Relaxed structures: IrPt

The crystal structure of IrPt was changed from I41/amd to CuPt type or CsCl type. The composition was held, and the atoms and the lattice relaxed within each structure's symmetry.

IrPt (I41/amd), relaxed in MS-B86bl (VASP):
{"group": "I4_1/amd", "origin": 2, "cell": {"a": 3.859, "c": 7.739}, "sites": [["Ir", "4a", 0, 0.25, 0.875], ["Pt", "4b", 0, 0.25, 0.375]]}

IrPt (I41/amd), relaxed in vdW-DF2 (SIESTA):
{"group": "I4_1/amd", "origin": 2, "cell": {"a": 4.043, "c": 8.107}, "sites": [["Ir", "4a", 0, 0.25, 0.875], ["Pt", "4b", 0, 0.25, 0.375]]}

IrPt (R-3m), relaxed in PBEsol (VASP):
{"group": "R-3m", "cell": {"a": 2.75, "c": 13.313}, "sites": [["Ir", "3a", 0, 0, 0], ["Pt", "3b", 0, 0, 0.5]]}

IrPt (R-3m), relaxed in MS-B86bl (VASP):
{"group": "R-3m", "cell": {"a": 2.744, "c": 13.274}, "sites": [["Ir", "3a", 0, 0, 0], ["Pt", "3b", 0, 0, 0.5]]}

IrPt (Pm-3m), unstable to distortion according to a learned potential, relaxed in PBEsol (VASP):
{"group": "Pm-3m", "cell": {"a": 3.097}, "sites": [["Ir", "1a", 0, 0, 0], ["Pt", "1b", 0.5, 0.5, 0.5]]}

IrPt (Pm-3m), unstable to distortion according to a learned potential, relaxed in MS-B86bl (VASP):
{"group": "Pm-3m", "cell": {"a": 3.091}, "sites": [["Ir", "1a", 0, 0, 0], ["Pt", "1b", 0.5, 0.5, 0.5]]}
